Relaxed structures: TiRu

One point defect at a time was put into TiRu: Ti vacancy; O interstitial. The perfect cell has 32 atoms. Its lattice was held, and the atoms relaxed.

A neutral O interstitial in TiRu (Pm-3m), 32-atom cell, relaxed in PBE (Quantum ESPRESSO):
{"group": "Fmm2", "cell": {"a": 12.322, "b": 12.322, "c": 12.322}, "sites": [["O", "4a", 0, 0, 0.8728], ["Ru", "8c", 0, 0.1178, 0.3731], ["Ru", "8c", 0, 0.1257, 0.122], ["Ru", "8c", 0, 0.1257, 0.6243], ["Ru", "8c", 0, 0.1573, 0.8732], ["Ru", "16e", 0.2488, 0.1257, 0.8731], ["Ru", "16e", 0.25, 0.1231, 0.1231], ["Ti", "8d", 0.1225, 0, 0.9956], ["Ti", "8d", 0.1226, 0, 0.7505], ["Ti", "8d", 0.1252, 0, 0.2479], ["Ti", "8d", 0.1252, 0, 0.4983], ["Ti", "16e", 0.1264, 0.2459, 0.2468], ["Ti", "16e", 0.1264, 0.246, 0.4995]]}
